Trigonal NbSnS4 from first principles

This crystal was derived from TiSnS4 (P-3m1; itself made from SnS2 by substitution) by replacing Ti by Nb.

Method
We optimised the atoms and lattice with plane-wave PBE+D3(BJ) in our DFT code, keeping the symmetry. For comparison we relaxed it with r2SCAN+rVV10 (our DFT code) and rev-vdW-DF2 (VASP).

Computing times, on virtual CPUs of a shared Intel Xeon (Granite Rapids) server
Method | k-points | One run
PBE+D3(BJ) (our DFT code) | 13×13×4 | 45 s on 1 CPU
rev-vdW-DF2 (VASP) | 13×13×4 | not given
r2SCAN+rVV10 (our DFT code) | 13×13×4 | 37 s on 1 CPU
One run is the wall time to compute the 6-atom cell from scratch, at fixed geometry with those k-points, plus any analysis of its bands, orbitals and charges, which differs between methods.

The density of states is a broadened average over interpolated bands, and can be 20% or more from the value at the Fermi level itself. The formation energy's elemental references include the S8 molecule.

Structure
data_NbSnS4
_symmetry_space_group_name_H-M 'P-3m1'
_symmetry_Int_Tables_number 164
_cell_length_a 3.507
_cell_length_b 3.507
_cell_length_c 11.485
_cell_angle_alpha 90
_cell_angle_beta 90
_cell_angle_gamma 120
loop_
_atom_site_label
_atom_site_fract_x
_atom_site_fract_y
_atom_site_fract_z
S1 0.6667 0.3333 0.1282
S2 0.3333 0.6667 0.3663
Nb1 0 0 0
Sn1 0 0 0.5

Properties
Property | PBE+D3(BJ) | r2SCAN+rVV10 | rev-vdW-DF2
Formation energy (eV/atom) | −0.796 | −0.893 | −0.800
Volume per atom (Å³) | 20.39 | 21.25 | 20.99
Bulk modulus (GPa) | 43 | 41 | n/a
Density of states at E_F (states/eV per atom) | 0.37 | 0.37 | 0.38
Shear modulus (GPa) | 29 | 27 | n/a
Highest phonon at Γ (cm⁻¹) | 376 | 383 | n/a

It has no band gap in PBE+D3(BJ), and the states at the Fermi level are mainly Nb d.

Stability
At 0 K, PBE+D3(BJ) finds no imaginary vibration at the zone centre.